Computed properties of HgZn2O3 (Cm)

The starting structure is that of ZnO (P6_3mc), with 1/3 of the Zn replaced by Hg in one ordered arrangement.

Structure relaxed by PBE in the program VASP. Also run on that structure: mBJ (VASP). Relaxed separately: the machine-learned potential SevenNet-l3i5.

Computing times, on virtual CPUs of a shared server
Method | k-points | One run
PBE (VASP) | 10×10×4 | 2.3 min on 8 CPUs
mBJ (VASP) | 10×10×4 | 19 min on 8 CPUs
SevenNet-l3i5 | n/a | under 1 s on 1 CPU
One run is the wall time to compute the 12-atom cell from scratch, at fixed geometry with those k-points, plus any analysis of its bands, orbitals and charges, which differs between methods.

Spin-orbit coupling is left out of the properties listed below, though the crystal holds Hg.

The crystal is monoclinic (Cm). Its primitive cell in extended XYZ format, in Å:
12
Lattice="0 -3.3668 0 -6.1598 1.6834 0.0588 2.1022 0 -8.1824" pbc="T T T"
O -2.889 0 -7.854
O -2.181 -1.683 -0.098
O -0.276 0 -2.115
O -3.631 0 -2.528
O -1.75 -1.683 -4.472
O 1.151 0 -5.038
Zn -3.223 0 -0.583
Zn -0.354 -1.683 -1.022
Zn -4.643 -1.683 -3.044
Zn -1.813 0 -3.436
Hg -0.121 -1.683 -6.034
Hg -3.265 -1.683 -6.322

Zn has 4 O at 1.97 to 2.05 Å; Hg has 4 O at 2.20 to 2.39 Å.

Property | Method and value
Band gap (eV) | PBE gives 0.00, mBJ gives 0.94
Formation energy (eV/atom) | PBE gives −0.990
Volume per atom (Å³) | PBE gives 14.11, SevenNet-l3i5 gives 14.18
Bulk modulus (GPa) | SevenNet-l3i5 gives 109

It has no band gap in PBE.

At 0 K, SevenNet-l3i5 finds no imaginary vibration in a supercell of 24 atoms.